Crystal record: BaCuAgSnGe (Imm2)

BaCuAgSnGe was modelled from BaAuAgGe2 (I-4m2) by replacing 50% of the Ge by Sn in an ordered pattern, then replacing Au by Cu.

How was it computed?
We optimised the atoms and lattice with plane-wave PBEsol, keeping the symmetry. For comparison we relaxed it with the hybrid HSE06, the machine-learned potential PET-OMAD-S and r2SCAN.

Computing times, on virtual CPUs of a shared AMD EPYC server
Method | k-points | One run
PBEsol | 9×9×12 | 2.8 min on 1 CPU
r2SCAN | 9×9×12 | 2.6 min on 1 CPU
HSEsol | 7×7×10 | 69 s on 8 CPUs
HSE06 | 7×7×10 | 73 s on 8 CPUs
PET-OMAD-S | n/a | under 1 s on 1 CPU
One run is the wall time to compute the 5-atom cell from scratch, at fixed geometry with those k-points, plus any analysis of its bands, orbitals and charges, which differs between methods.

HSE06 tends to make a metal's bands too wide and its moments too large, so a GGA is often nearer to measurement. The density of states is a broadened average over interpolated bands, and can be 20% or more from the value at the Fermi level itself.

Where are the atoms?
The crystal is orthorhombic (Imm2). Its primitive cell in POSCAR format:
BaCuAgSnGe
1.0
-2.2868 -2.2914 5.4139
-2.2868 -2.2914 -5.4139
4.5736 0 0
Sn Ge Ag Ba Cu
1 1 1 1 1
Direct
0.3768 0.6232 0
0.6329 0.3671 0
0.2431 0.7569 0.5
0.0046 0.9954 0
0.7426 0.2574 0.5

What is known of its stability?
At 0 K, PBEsol finds it unstable against strain, though r2SCAN finds no imaginary vibration at the zone centre.

What does the calculation predict?
Property | Method and value
Formation energy (eV/atom) | PBEsol gives −0.353, HSE06 gives −0.338, PET-OMAD-S gives −0.339, r2SCAN gives −0.336
Volume per atom (Å³) | PBEsol gives 22.70, HSE06 gives 23.73, PET-OMAD-S gives 22.76, r2SCAN gives 23.52
Density of states at E_F (states/eV per atom) | PBEsol gives 0.37, HSE06 gives 0.31, r2SCAN gives 0.36
Highest phonon at Γ (cm⁻¹) | PBEsol gives 195, HSE06 gives 179, PET-OMAD-S gives 191, r2SCAN gives 183

It has no band gap in PBEsol, and the states at the Fermi level are mainly Sn p and Ge p. It has none in HSEsol or HSE06 either.